Relaxed structures: Au3Mg2

The amount of Pb in Au3Mg2 was varied, by putting it in place of one Mg atom in cells of 30, 15 and 10 atoms. In each cell the atoms and the lattice relaxed.

Au3Mg2 (P-3m1), relaxed in PBE (GPAW):
{"group": "P-3m1", "cell": {"a": 4.582, "c": 5.681}, "sites": [["Au", "1a", 0, 0, 0], ["Au", "2d", "1/3", "2/3", 0.1983], ["Mg", "2d", "1/3", "2/3", 0.6785]]}

Au3Mg2 (P-3m1), relaxed in LAK (VASP):
{"group": "P-3m1", "cell": {"a": 4.606, "c": 5.797}, "sites": [["Au", "1a", 0, 0, 0], ["Au", "2d", "1/3", "2/3", 0.2127], ["Mg", "2d", "1/3", "2/3", 0.6784]]}

Pb substituting for Mg in Au3Mg2 (P-3m1), 8.33% Pb, relaxed in PBEsol (VASP):
{"group": "P31m", "cell": {"a": 7.802, "c": 11.274}, "sites": [["Au", "1a", 0, 0, 0.4347], ["Au", "1a", 0, 0, 0.9146], ["Au", "2b", "1/3", "2/3", 0.3991], ["Au", "2b", "1/3", "2/3", 0.8982], ["Au", "3c", 0, 0.3435, 0.9941], ["Au", "3c", 0, 0.3445, 0.5008], ["Au", "3c", 0, 0.669, 0.0908], ["Au", "3c", 0, 0.6759, 0.5941], ["Mg", "1a", 0, 0, 0.6782], ["Mg", "2b", "1/3", "2/3", 0.1575], ["Mg", "2b", "1/3", "2/3", 0.6579], ["Mg", "3c", 0, 0.6643, 0.3389], ["Mg", "3c", 0, 0.6674, 0.8355], ["Pb", "1a", 0, 0, 0.1847]]}

Pb substituting for Mg in Au3Mg2 (P-3m1), 16.7% Pb, relaxed in PBEsol (VASP):
15
Lattice="4.5253 0 5.654 -2.2627 3.9191 5.654 -2.2627 -3.9191 5.654" pbc="T T T"
Au -0.037 0.01 5.585
Au -2.313 -1.298 6.69
Au 2.295 -1.267 6.69
Au 0.018 2.565 6.69
Mg -2.263 1.306 7.482
Mg 2.263 1.306 7.545
Pb 0 -2.613 7.61
Mg -2.277 -1.288 9.476
Mg 2.285 -1.303 9.476
Mg -0.009 2.591 9.476
Au -2.263 1.306 10.194
Au 2.263 1.306 10.214
Au 0 -2.613 10.439
Au 0.027 0.027 11.239
Au 2.272 3.882 11.239

Pb substituting for Mg in Au3Mg2 (P-3m1), 25% Pb, relaxed in PBEsol (VASP):
10
Lattice="4.5341 0 0 -2.2671 3.9267 0 0 0 11.4088" pbc="T T T"
Au 0 2.618 0.959
Pb 2.267 1.309 1.972
Mg 0 2.618 3.931
Au 2.267 1.309 4.823
Au 0 0 5.771
Au 0 2.618 6.774
Mg 2.267 1.309 7.593
Mg 0 2.618 9.511
Au 2.267 1.309 10.252
Au 0 0 11.162

Pb substituting for Mg in Au3Mg2 (P-3m1), 25% Pb, relaxed in PBE (GPAW):
10
Lattice="4.628 0 0 -2.314 4.008 0 0 0 11.604" pbc="T T T"
Au 0 2.672 1.014
Pb 2.314 1.336 1.986
Mg 0 2.672 4.05
Au 2.314 1.336 4.867
Au 0 0 5.875
Au 0 2.672 6.952
Mg 2.314 1.336 7.685
Mg 0 2.672 9.703
Au 2.314 1.336 10.359
Au 0 0 11.33

Pb substituting for Mg in Au3Mg2 (P-3m1), 25% Pb, relaxed in LAK (VASP):
10
Lattice="4.6836 0 0 -2.3418 4.0561 0 0 0 11.8544" pbc="T T T"
Au 0 2.704 1.071
Pb 2.342 1.352 2.03
Mg 0 2.704 4.253
Au 2.342 1.352 4.944
Au 0 0 6.01
Au 0 2.704 7.209
Mg 2.342 1.352 7.806
Mg 0 2.704 9.936
Au 2.342 1.352 10.451
Au 0 0 11.489
